Crystal record: Au3Cd4 (I4/mmm)

This crystal was derived from Au3Ag4 (I4/mmm) by replacing Ag by Cd.

Our DFT code relaxed the cell in r2SCAN, with our DFT code's soft PAW datasets, plane waves to 500 eV, Gaussian smearing of 0.1 eV. A copy was also relaxed with PBEsol (our DFT code), the machine-learned potential PET-OMat-S and the hybrid HSE12s (our DFT code).

Computing times, on virtual CPUs of a shared AMD EPYC server
Method | k-points | One run
r2SCAN (our DFT code) | 11×11×11 | 2.5 min on 1 CPU
r2SCAN (VASP) | 11×11×11 | not given
PBEsol (our DFT code) | 11×11×11 | 90 s on 1 CPU
r2SCAN+D3(BJ)-ATM+SOC (our DFT code) | 11×11×11 | 98 s on 4 CPUs
MS-B86bl (VASP) | 11×11×11 | not given
HSE12s (our DFT code) | 9×9×9 | 38 s on 16 CPUs
HSE06 (our DFT code) | 9×9×9 | 39 s on 16 CPUs
PET-OMat-S | n/a | under 1 s on 1 CPU
One run is the wall time to compute the 7-atom cell from scratch, at fixed geometry with those k-points, plus any analysis of its bands, orbitals and charges, which differs between methods.

HSE12s tends to make a metal's bands too wide and its moments too large, so a GGA is often nearer to measurement. HSE12s is a refit of the screened hybrid HSE06, with more exact exchange of half the range. The density of states is a broadened average over interpolated bands, and can be 20% or more from the value at the Fermi level itself.

data_Au3Cd4
_symmetry_space_group_name_H-M 'I4/mmm'
_symmetry_Int_Tables_number 139
_cell_length_a 3.65
_cell_length_b 3.65
_cell_length_c 20.509
_cell_angle_alpha 90
_cell_angle_beta 90
_cell_angle_gamma 90
loop_
_atom_site_label
_atom_site_fract_x
_atom_site_fract_y
_atom_site_fract_z
Cd1 0 0 0.1488
Cd2 0 0 0.4298
Au1 0 0 0
Au2 0 0 0.2891

Property | Method and value
Formation energy (eV/atom) | r2SCAN gives −0.146, PBEsol gives −0.123, PET-OMat-S gives −0.134
Volume per atom (Å³) | r2SCAN gives 19.51, PBEsol gives 18.76, PET-OMat-S gives 20.22, HSE12s gives 19.59
Bulk modulus (GPa) | PBEsol gives 97, PET-OMat-S gives 70
Density of states at E_F (states/eV per atom) | r2SCAN gives 0.30, PBEsol gives 0.30, HSE12s gives 0.23
Highest phonon at Γ (cm⁻¹) | PBEsol gives 150, PET-OMat-S gives 143

It has no band gap in r2SCAN. It has none in HSE12s or HSE06 either.

At 0 K, PET-OMat-S finds a vibration that is very soft or unstable.